Relaxed structures: Cu3SbTe4

In Cu3SbTe4, one Cu atom in 12 (site 2 of 2) was replaced by Zn or Ag. All runs used one cell of 32 atoms, in which the atoms and the lattice relaxed.

Zn substituting for Cu (site 2 of 2) in Cu3SbTe4 (I-42m), 1 in 12, relaxed in r2SCAN:
{"group": "I-4", "cell": {"a": 8.626, "c": 24.28}, "sites": [["Cu", "2a", 0, 0, 0], ["Cu", "2b", 0, 0, 0.5], ["Cu", "2c", 0, 0.5, 0.25], ["Cu", "4e", 0, 0, 0.2521], ["Cu", "4f", 0, 0.5, 0.0002], ["Cu", "8g", 0.2473, 0.2502, 0.3774], ["Sb", "8g", 0.2459, 0.7518, 0.3749], ["Te", "8g", 0.0172, 0.75, 0.0568], ["Te", "8g", 0.0198, 0.7501, 0.5563], ["Te", "8g", 0.0244, 0.2425, 0.8093], ["Te", "8g", 0.0249, 0.2513, 0.3073], ["Zn", "2d", 0, 0.5, 0.75]]}

Zn substituting for Cu (site 2 of 2) in Cu3SbTe4 (I-42m), 1 in 12, relaxed in PBEsol:
{"group": "I-4", "cell": {"a": 8.536, "c": 24.119}, "sites": [["Cu", "2a", 0, 0, 0], ["Cu", "2b", 0, 0, 0.5], ["Cu", "2c", 0, 0.5, 0.25], ["Cu", "4e", 0, 0, 0.2519], ["Cu", "4f", 0, 0.5, 0.5002], ["Cu", "8g", 0.2475, 0.2505, 0.3786], ["Sb", "8g", 0.2454, 0.7514, 0.3735], ["Te", "8g", 0.0172, 0.7497, 0.0561], ["Te", "8g", 0.0197, 0.7503, 0.5559], ["Te", "8g", 0.0301, 0.242, 0.8089], ["Te", "8g", 0.0316, 0.2513, 0.3067], ["Zn", "2d", 0, 0.5, 0.75]]}

Ag substituting for Cu (site 2 of 2) in Cu3SbTe4 (I-42m), 1 in 12, relaxed in r2SCAN:
{"group": "I-4", "cell": {"a": 8.627, "c": 24.332}, "sites": [["Ag", "2d", 0, 0.5, 0.75], ["Cu", "2a", 0, 0, 0], ["Cu", "2b", 0, 0, 0.5], ["Cu", "2c", 0, 0.5, 0.25], ["Cu", "4e", 0, 0, 0.2508], ["Cu", "4f", 0, 0.5, 0.5021], ["Cu", "8g", 0.2445, 0.2534, 0.3773], ["Sb", "8g", 0.2478, 0.7487, 0.3755], ["Te", "8g", 0.0176, 0.7475, 0.0553], ["Te", "8g", 0.0199, 0.7513, 0.5573], ["Te", "8g", 0.0215, 0.2505, 0.3069], ["Te", "8g", 0.0218, 0.2367, 0.8122]]}

Ag substituting for Cu (site 2 of 2) in Cu3SbTe4 (I-42m), 1 in 12, relaxed in PBEsol:
{"group": "I-4", "cell": {"a": 8.551, "c": 24.093}, "sites": [["Ag", "2d", 0, 0.5, 0.75], ["Cu", "2a", 0, 0, 0], ["Cu", "2b", 0, 0, 0.5], ["Cu", "2c", 0, 0.5, 0.25], ["Cu", "4e", 0, 0, 0.2507], ["Cu", "4f", 0, 0.5, 0.5021], ["Cu", "8g", 0.244, 0.2536, 0.3777], ["Sb", "8g", 0.2478, 0.7489, 0.3748], ["Te", "8g", 0.0191, 0.7476, 0.0548], ["Te", "8g", 0.0216, 0.7514, 0.5568], ["Te", "8g", 0.0257, 0.2505, 0.3062], ["Te", "8g", 0.0267, 0.2371, 0.8114]]}
